Relaxed structures: Al6As4SbP

The amount of Te in Al6As4SbP was varied, by putting it in place of one As atom (site 2 of 2) in cells of 48, 24 and 12 atoms. In each cell the atoms and the lattice relaxed.

Al6As4SbP (C222), relaxed in WC (ABINIT):
{"group": "C222", "cell": {"a": 5.725, "b": 17.133, "c": 5.722}, "sites": [["Al", "4k", 0.25, 0.25, 0.759], ["Al", "8l", 0.2351, 0.0856, 0.2681], ["As", "4g", 0, 0.1661, 0], ["As", "4h", 0, 0.3304, 0.5], ["P", "2d", 0, 0, 0.5], ["Sb", "2b", 0, 0.5, 0]]}

Te substituting for As (site 2 of 2) in Al6As4SbP (C222), 6.25% Te, relaxed in r2SCAN (VASP):
48
Lattice="-6.1004 2.0401 8.5912 6.1004 -2.0401 8.5912 8.1169 8.1093 0" pbc="T T T"
Al 2.171 2.029 2.823
Al 6.241 5.877 2.944
Sb 0.014 2.036 4.312
P 4.06 2.025 4.293
Sb 4.038 6.08 4.312
P 8.151 6.063 4.32
Al 4.051 0.129 5.753
Al 4.063 3.906 5.778
Al -0.011 4.209 5.778
Al 8.112 4.164 5.779
Al 8.105 7.969 5.772
Al 4.064 8.256 5.772
As 6.093 0.018 7.141
As 10.16 4.018 7.141
As 2.023 0.027 7.177
As 6.088 4.049 7.203
As -2.036 4.067 7.203
As 2.026 4.058 7.158
As 2.029 8.088 7.177
As 6.084 8.112 7.162
Al -5.943 2.062 8.465
Al 9.995 6.054 8.465
Al -1.988 2.005 8.585
Al 6.134 1.998 8.597
Al 10.119 2.037 8.597
Al 1.987 2.07 8.594
Al 2.065 6.046 8.594
Al 6.04 6.111 8.585
As -4.029 2.039 9.994
As -0.001 2.019 10.024
As 8.126 2.018 10.027
As 4.06 2.07 9.962
As -0.008 6.046 9.962
As 4.053 6.097 10.024
As 8.081 6.077 9.994
Te 12.185 6.072 10.028
Al 0.133 -0.004 11.412
Al -0.146 4.041 11.418
Al 7.981 4.046 11.415
Al 4.198 4.075 11.418
Al 3.919 8.12 11.412
Al 3.912 0.199 11.535
P 2.002 0.012 12.911
Sb 2.026 4.058 12.876
P 6.092 4.051 12.884
Sb 6.084 8.112 12.882
Al 6.101 5.946 14.344
Al 2.04 1.911 14.37

Te substituting for As (site 2 of 2) in Al6As4SbP (C222), 6.25% Te, relaxed in PBEsol (VASP):
48
Lattice="-6.0979 2.038 8.5876 6.0979 -2.038 8.5876 8.1175 8.1132 0" pbc="T T T"
Al 2.175 2.027 2.822
Al 6.24 5.872 2.947
Sb 0.019 2.039 4.312
P 4.059 2.027 4.291
Sb 4.035 6.079 4.312
P 8.153 6.069 4.319
Al 4.045 0.132 5.747
Al 4.068 3.904 5.776
Al -0.014 4.214 5.776
Al 8.109 4.169 5.774
Al 8.109 7.975 5.766
Al 4.063 8.256 5.766
As 6.088 0.025 7.131
As 10.161 4.017 7.131
As 2.027 4.059 7.148
As 2.022 0.029 7.178
As -2.035 4.064 7.204
As 6.089 4.054 7.204
As 2.032 8.089 7.178
As 6.086 8.116 7.154
Al 10.008 6.051 8.463
Al -1.982 2 8.582
Al 6.138 1.999 8.593
Al 10.112 2.043 8.593
Al 1.98 2.076 8.591
Al 2.074 6.042 8.591
Al 6.036 6.118 8.582
As -4.028 2.037 9.986
As -0.001 2.021 10.028
As 8.125 2.021 10.029
As 4.059 2.073 9.95
As -0.005 6.045 9.95
As 4.055 6.097 10.028
As 8.082 6.081 9.986
Te 12.184 6.078 10.039
Al 0.133 -0.007 11.408
Al -0.148 4.048 11.416
Al 4.202 4.07 11.416
Al 7.977 4.053 11.41
Al 3.92 8.125 11.408
Al 3.912 0.208 11.535
P 1.998 0.011 12.907
Sb 2.027 4.059 12.87
P 6.093 4.053 12.879
Sb 6.086 8.116 12.876
Al 6.107 5.948 14.335
Al 2.042 1.911 14.361
Al 0.144 0.029 17.051

Te substituting for As (site 2 of 2) in Al6As4SbP (C222), 6.25% Te, relaxed in LDA (CP2K):
48
Lattice="-6.0441 2.0198 8.5156 6.0441 -2.0198 8.5156 8.0463 8.0415 0" pbc="T T T"
Al 2.149 2.012 2.801
Al 6.177 5.827 2.922
Sb 0.018 2.021 4.275
P 4.024 2.009 4.255
Sb 4 6.025 4.275
P 8.08 6.016 4.282
Al 4.012 0.124 5.696
Al 4.03 3.877 5.726
Al 8.04 4.125 5.722
Al -0.011 4.17 5.726
Al 8.035 7.912 5.716
Al 4.029 8.176 5.716
As 2.005 0.029 7.116
As 6.035 0.024 7.072
As -2.017 4.029 7.141
As 2.009 4.023 7.092
As 6.036 4.018 7.141
As 10.071 3.982 7.072
As 2.014 8.018 7.116
As 6.032 8.044 7.097
Al -5.897 2.047 8.391
Al 9.915 5.999 8.391
Al -1.966 1.985 8.511
Al 6.082 1.983 8.521
Al 10.025 2.024 8.521
Al 1.965 2.056 8.52
Al 2.053 5.991 8.52
Al 5.985 6.061 8.511
As -3.993 2.019 9.906
As -0.001 2.004 9.942
As 8.053 2.003 9.943
As 4.024 2.052 9.871
As -0.005 5.994 9.871
As 4.02 6.042 9.942
As 8.011 6.027 9.906
Te 12.076 6.024 9.948
Al 0.127 -0.004 11.314
Al -0.139 4.012 11.322
Al 4.157 4.034 11.322
Al 7.914 4.015 11.317
Al 3.892 8.051 11.314
Al 3.885 0.199 11.437
P 1.983 0.01 12.798
Sb 2.009 4.023 12.762
P 6.039 4.017 12.771
Sb 6.032 8.044 12.766
Al 2.023 1.901 14.238
Al 6.051 5.903 14.211

Te substituting for As (site 2 of 2) in Al6As4SbP (C222), 12.5% Te, relaxed in r2SCAN (VASP):
24
Lattice="0.0315 -8.1724 -0.0047 -8.1731 0.0316 -0.0042 2.0309 2.0303 -8.5722" pbc="T T T"
Al -2.079 -2.013 -8.572
As -4.066 -6.115 -7.15
Te 0.021 -6.133 -7.16
As -4.082 -2.031 -7.152
As 0.004 -2.046 -7.214
Al -3.937 -4.061 -5.766
Al -4.224 -0.001 -5.761
Al -0.14 -3.91 -5.637
Al 0.151 -0.185 -5.631
Sb -6.098 -4.067 -4.281
P -2.064 -4.064 -4.273
P -6.1 0.004 -4.274
Sb -2.064 0.004 -4.258
Al -6.101 -6.261 -2.829
Al -2.029 -5.966 -2.817
Al -2.04 -2.183 -2.794
Al -6.12 -1.886 -2.81
As 0.028 -6.103 -1.457
As -4.073 -6.079 -1.419
As -4.087 -2.052 -1.434
As 0.013 -2.075 -1.411
Al -4.249 0.002 -0.142
Al -8.008 0.051 -0.149
Al -8.116 -4.085 -0.008

Te substituting for As (site 2 of 2) in Al6As4SbP (C222), 12.5% Te, relaxed in PBEsol (VASP):
24
Lattice="0.0323 -8.1737 -0.0076 -8.1734 0.0323 -0.0064 2.0285 2.0273 -8.5566" pbc="T T T"
Al -2.089 -2.012 -8.561
As 0.002 -2.048 -7.22
As -4.068 -6.118 -7.14
Te 0.018 -6.139 -7.137
As -4.085 -2.033 -7.133
Al -3.934 -4.067 -5.757
Al -4.228 0 -5.75
Al -0.143 -3.904 -5.628
Al 0.151 -0.199 -5.619
Sb -6.098 -4.069 -4.278
P -2.067 -4.067 -4.266
P -6.099 0.005 -4.266
Sb -2.067 0.005 -4.252
Al -6.098 -6.264 -2.831
Al -2.031 -5.967 -2.817
Al -2.036 -2.185 -2.795
Al -6.123 -1.887 -2.812
As 0.028 -6.104 -1.462
As -4.073 -6.077 -1.418
As -4.087 -2.052 -1.441
As 0.014 -2.077 -1.409
Al -4.241 0 -0.139
Al -8.017 0.052 -0.145
Al -8.109 -4.088 -0.013

Te substituting for As (site 2 of 2) in Al6As4SbP (C222), 12.5% Te, relaxed in LDA (CP2K):
24
Lattice="0.022 -8.1058 -0.0101 -8.107 0.022 -0.0093 2.0114 2.0103 -8.4793" pbc="T T T"
Al -2.073 -2.004 -8.485
As -0.004 -2.034 -7.151
As -4.045 -6.073 -7.074
Te 0.008 -6.089 -7.083
As -4.058 -2.023 -7.073
Al -3.916 -4.038 -5.704
Al -4.191 -0.007 -5.697
Al -0.137 -3.879 -5.58
Al 0.139 -0.194 -5.571
Sb -6.055 -4.044 -4.24
P -2.053 -4.037 -4.233
P -6.056 -0.004 -4.233
Sb -2.053 0 -4.215
Al -6.056 -6.216 -2.809
Al -2.023 -5.927 -2.797
Al -2.022 -2.166 -2.774
Al -6.078 -1.883 -2.79
As 0.018 -6.05 -1.45
As -4.047 -6.033 -1.41
As 0.009 -2.058 -1.398
As -4.058 -2.042 -1.431
Al -7.942 0.042 -0.149
Al -4.214 -0.007 -0.142
Al -8.051 -4.061 -0.016

Te substituting for As (site 2 of 2) in Al6As4SbP (C222), 25% Te, relaxed in r2SCAN (VASP):
12
Lattice="-4.1239 4.1309 0 -4.0939 -4.1009 0 2.047 2.0504 8.6608" pbc="T T T"
Te -2.054 0.008 1.371
As -6.163 0.023 1.475
Al -6.047 1.967 2.972
Al -2.186 2.178 2.972
P -4.116 2.073 4.344
Sb -0.007 2.058 4.421
Al -4.11 0.212 5.86
Al -4.123 3.934 5.86
As -2.054 0.008 7.185
As -2.069 4.123 7.215
Al -2.309 2.045 8.475
Al -5.924 2.101 8.475

Te substituting for As (site 2 of 2) in Al6As4SbP (C222), 25% Te, relaxed in PBEsol (VASP):
12
Lattice="-4.1214 4.128 0 -4.0917 -4.0983 0 2.0459 2.0491 8.653" pbc="T T T"
Te -2.053 0.007 1.367
As -6.16 0.022 1.475
Al -6.047 1.969 2.971
Al -2.181 2.174 2.971
P -4.114 2.071 4.337
Sb -0.007 2.057 4.425
Al -4.112 0.216 5.85
Al -4.116 3.926 5.85
As -2.053 0.007 7.17
As -2.068 4.121 7.21
Al -2.3 2.041 8.473
Al -5.928 2.102 8.473

Te substituting for As (site 2 of 2) in Al6As4SbP (C222), 25% Te, relaxed in LDA (CP2K):
12
Lattice="-4.0847 4.0927 0 -4.058 -4.0659 0 2.029 2.033 8.5702" pbc="T T T"
Te -2.036 0.007 1.361
As -6.107 0.02 1.455
Al -5.995 1.946 2.944
Al -2.161 2.16 2.944
P -4.078 2.053 4.303
Sb -0.007 2.04 4.372
Al -4.076 0.197 5.79
Al -4.08 3.909 5.79
As -2.036 0.007 7.103
As -2.049 4.086 7.141
Al -2.271 2.024 8.395
Al -5.885 2.082 8.395
